Orthorhombic RuPt4NiGe4 from first principles

The starting structure is that of Pt3Ge2 (Cmcm), with 1/6 of the Pt replaced by Ni and 1/6 of the Pt replaced by Ru in one ordered arrangement.

How was it computed?
The geometry is from r2SCAN (500 eV cutoff) under symmetry constraints. Values from the hybrid HSE06 and PBEsol follow a separate relaxation.

Computing times, on virtual CPUs of a shared AMD EPYC server
Method | k-points | One run
r2SCAN | 4×9×9 | 2.5 min on 1 CPU
PBEsol | 4×9×9 | 1.8 min on 1 CPU
r2SCAN (second run) | 4×9×9 | 1.9 min on 1 CPU
HSE12s | 4×9×9 | 2 min on 8 CPUs
HSE06 | 4×9×9 | 2.3 min on 8 CPUs
One run is the wall time to compute the 10-atom cell from scratch, at fixed geometry with those k-points, plus any analysis of its bands, orbitals and charges, which differs between methods.

The properties listed below are for a state with no moment on Ni. HSE06 tends to make a metal's bands too wide and its moments too large, so a GGA is often nearer to measurement. The density of states is a broadened average over interpolated bands, and can be 20% or more from the value at the Fermi level itself.

Where are the atoms?
The crystal is orthorhombic (Amm2). Its primitive cell in extended XYZ format, in Å:
10
Lattice="7.4109 0 0 0 1.6949 6.1443 0 -1.6949 6.1443" pbc="T T T"
Ni 0 0 0.412
Ge 5.583 0 6.145
Ge 1.828 0 6.145
Ge 0 0 2.911
Ge 3.705 0 9.387
Ru 3.705 0 11.857
Pt 6.042 0 10.379
Pt 5.13 0 1.914
Pt 2.281 0 1.914
Pt 1.369 0 10.379

What is known of its stability?
At 0 K, PBEsol finds no imaginary vibration at the zone centre, though the machine-learned potential PET-OMat-S finds a vibration that is very soft or unstable.

What does the calculation predict?
Formation energy (eV/atom): r2SCAN gives −0.338, HSE06 gives −0.459, PBEsol gives −0.360
Volume per atom (Å³): r2SCAN gives 15.44, HSE06 gives 15.22, PBEsol gives 15.21
Bulk modulus (GPa): r2SCAN gives 183, PBEsol gives 188
Density of states at E_F (states/eV per atom): r2SCAN gives 0.49, HSE06 gives 0.34, PBEsol gives 0.50
Shear modulus (GPa): r2SCAN gives 60, PBEsol gives 57
Debye temperature from elasticity (K): r2SCAN gives 286, PBEsol gives 279

It has no band gap in r2SCAN. It has none in HSE12s or HSE06 either.